Computed properties of SrCaPt2Ge2Si4 (Amm2)

This crystal was modelled from CaNiGeSi2 (I4mm) by replacing Ni by Pt, then replacing 50% of the Ca by Sr in an ordered pattern.

How was it computed?
Structure relaxed by r2SCAN in our DFT code. Relaxed separately: the hybrid HSE06 (our DFT code), PBEsol (our DFT code) and the machine-learned potential MACE-MPA-0.

Computing times, on virtual CPUs of a shared AMD EPYC server
Method | k-points | One run
r2SCAN (our DFT code) | 6×6×5 | 87 s on 1 CPU
PBEsol (our DFT code) | 6×6×5 | 37 s on 1 CPU
TPSS (VASP) | 6×6×5 | not given
r2SCAN-L (VASP) | 6×6×5 | not given
HISS (our DFT code) | 6×6×5 | 73 s on 6 CPUs
HSE06 (our DFT code) | 6×6×5 | 83 s on 6 CPUs
MACE-MPA-0 | n/a | under 1 s on 1 CPU
One run is the wall time to compute the 10-atom cell from scratch, at fixed geometry with those k-points, plus any analysis of its bands, orbitals and charges, which differs between methods.

HSE06 tends to make a metal's bands too wide and its moments too large, so a GGA is often nearer to measurement. The density of states is a broadened average over interpolated bands, and can be 20% or more from the value at the Fermi level itself.

What does the calculation predict?
Property | r2SCAN | HSE06 | PBEsol | MACE-MPA-0
Formation energy (eV/atom) | −0.656 | −0.661 | −0.689 | −0.636
Volume per atom (Å³) | 18.80 | 18.71 | 18.51 | 19.11
Bulk modulus (GPa) | n/a | 103 | 102 | 93
Density of states within 0.4 eV of E_F (states/eV per atom) | 0.28 | 0.25 | 0.30 | n/a
Shear modulus (GPa) | n/a | 47 | 44 | 34
Debye temperature from elasticity (K) | n/a | 329 | 317 | 280

It has no band gap in r2SCAN. It has none in HISS or HSE06 either.

What is known of its stability?
At 0 K, r2SCAN finds no imaginary vibration at the zone centre.

Where are the atoms?
data_SrCaPt2Ge2Si4
_symmetry_space_group_name_H-M 'Amm2'
_symmetry_Int_Tables_number 38
_cell_length_a 6.126
_cell_length_b 6.125
_cell_length_c 10.023
_cell_angle_alpha 90
_cell_angle_beta 90
_cell_angle_gamma 90
loop_
_atom_site_label
_atom_site_fract_x
_atom_site_fract_y
_atom_site_fract_z
Si1 0.2524 0.2524 0.2552
Sr1 0 0 0.9997
Ca1 0.5 0 0.4965
Pt1 0 0 0.6499
Pt2 0.5 0 0.1517
Ge1 0.5 0 0.9018
Ge2 0 0 0.3999